Tetragonal SmCo4P2 from first principles

The starting structure is that of TbNi4As2 (P42/mnm), with Tb replaced by Sm, Ni replaced by Co, and As replaced by P.

VASP relaxed the atoms and the lattice in PBE, with PBE PAW potentials (P, Co, Sm_3), a 520 eV cutoff, Gaussian smearing of 0.1 eV and 4×4×8 k-points along the computed cell's own vectors. The spins are collinear and spin–orbit coupling is left out, so no moment has an orbital part. An atom's moment is the part within a sphere round it, so the atoms' moments needn't add up to the cell's. In a test, such moments on V to Ni lay typically 0.2 to 0.4 μB from measured ordered moments. In a test, a search of spin orders like the one below ended with antiparallel spins for three in four known antiferromagnets, and with parallel ones for seven in eight ferromagnets.

Computing times, on virtual CPUs of a shared Intel Xeon server
Method | k-points | Work | Runs | Total CPU time
PBE (VASP) | 4×4×8 | 1 cell of 14 atoms, relaxed | 5 | 4.3 h
A total includes any relaxation, mostly from another method's geometry, and further runs for band edges, spin states, other properties or references, whose cells and meshes can differ.

The 4f electrons of Sm are frozen in the core, as in Sm³⁺, so no computed moment includes theirs. By Hund's rules the free ion has 0.71 μB, from spin and orbit together, and a crystal's field can lower that. The PBE formation energy is against the pure elements, each relaxed by the same method, and has no fitted corrections. In a test on known compounds, such values lay typically 0.05 eV per atom from measured enthalpies, and over 0.18 in one case of ten. It doesn't show whether the crystal is stable against other compounds.

The crystal is tetragonal (P42/mnm). Its 14-atom cell in JSON:
{"lattice_angstrom": [[7.1353, 0.0, 0.0], [0.0, 7.1353, 0.0], [0.0, 0.0, 3.5617]], "species": ["P", "P", "P", "P", "Co", "Co", "Co", "Co", "Co", "Co", "Co", "Co", "Sm", "Sm"], "fractional": [[0.7238, 0.7238, 0.5], [0.2762, 0.2762, 0.5], [0.2238, 0.7762, 0.0], [0.7762, 0.2238, 0.0], [0.5808, 0.1571, 0.5], [0.4192, 0.8429, 0.5], [0.0808, 0.3429, 0.0], [0.9192, 0.6571, 0.0], [0.1571, 0.5808, 0.5], [0.8429, 0.4192, 0.5], [0.3429, 0.0808, 0.0], [0.6571, 0.9192, 0.0], [0.5, 0.5, 0.0], [0.0, 0.0, 0.5]]}

Spin moments in μB, without the 4f electrons of Sm, in the same order of atoms:
PBE: 0.00 0.00 0.00 0.00 0.54 0.54 0.54 0.54 0.54 0.54 0.54 0.54 −0.02 −0.02

Net spin moment of the 14-atom cell, without the 4f electrons of Sm: PBE gives 4.10 μB
Formation energy: PBE gives −0.711 eV/atom
Volume: PBE gives 12.95 Å³ per atom

In PBE the state given has parallel spins, and no gap or one of under 0.1 eV. Its spins started with sizes of 2.5 μB on Co. The crystal was first relaxed from a start with parallel spins, and two other patterns of signs were then tried at that geometry. The first state is the one given. The nearest other had antiparallel spins that cancel, and lay within 1 meV per atom of Co of it, above or below. So small a difference leaves the true order open. The relaxation kept the symmetry of the atoms and their starting spins. Any distortions of under 0.02 Å were then averaged out.